Relaxed structures: MnTiO3

A uniaxial stress strained MnTiO3 along [0001]. Positive strain is tensile. The atoms and the rest of the lattice relaxed, so that the only stress is the imposed one.

MnTiO3 (R-3), spin-polarized, relaxed in PBEsol (GPAW):
{"group": "R-3", "cell": {"a": 5.089, "c": 14.137}, "sites": [["Mn", "6c", 0, 0, 0.3563], ["O", "18f", 0.0168, 0.6455, 0.4214], ["Ti", "6c", 0, 0, 0.1475]]}

MnTiO3 (R-3), -1% uniaxial strain along [0001], spin-polarized, relaxed in PBEsol (GPAW):
{"group": "R-3", "cell": {"a": 5.102, "c": 13.997}, "sites": [["Mn", "6c", 0, 0, 0.357], ["O", "18f", 0.0171, 0.3718, 0.4211], ["Ti", "6c", 0, 0, 0.1473]]}

MnTiO3 (R-3), +1% uniaxial strain along [0001], spin-polarized, relaxed in PBEsol (GPAW):
{"group": "R-3", "cell": {"a": 5.076, "c": 14.28}, "sites": [["Mn", "6c", 0, 0, 0.3556], ["O", "18f", 0.0166, 0.6456, 0.4217], ["Ti", "6c", 0, 0, 0.1477]]}

MnTiO3 (R-3), +2% uniaxial strain along [0001], spin-polarized, relaxed in PBEsol (GPAW):
{"group": "R-3", "cell": {"a": 5.063, "c": 14.421}, "sites": [["Mn", "6c", 0, 0, 0.355], ["O", "18f", 0.0164, 0.3705, 0.4219], ["Ti", "6c", 0, 0, 0.1479]]}

MnTiO3 (R-3), +2% uniaxial strain along [0001], other dimensions held, spin-polarized, relaxed in PBEsol (GPAW):
{"group": "R-3", "cell": {"a": 5.088, "c": 14.421}, "sites": [["Mn", "6c", 0, 0, 0.3555], ["O", "18f", 0.0161, 0.6449, 0.422], ["Ti", "6c", 0, 0, 0.1477]]}
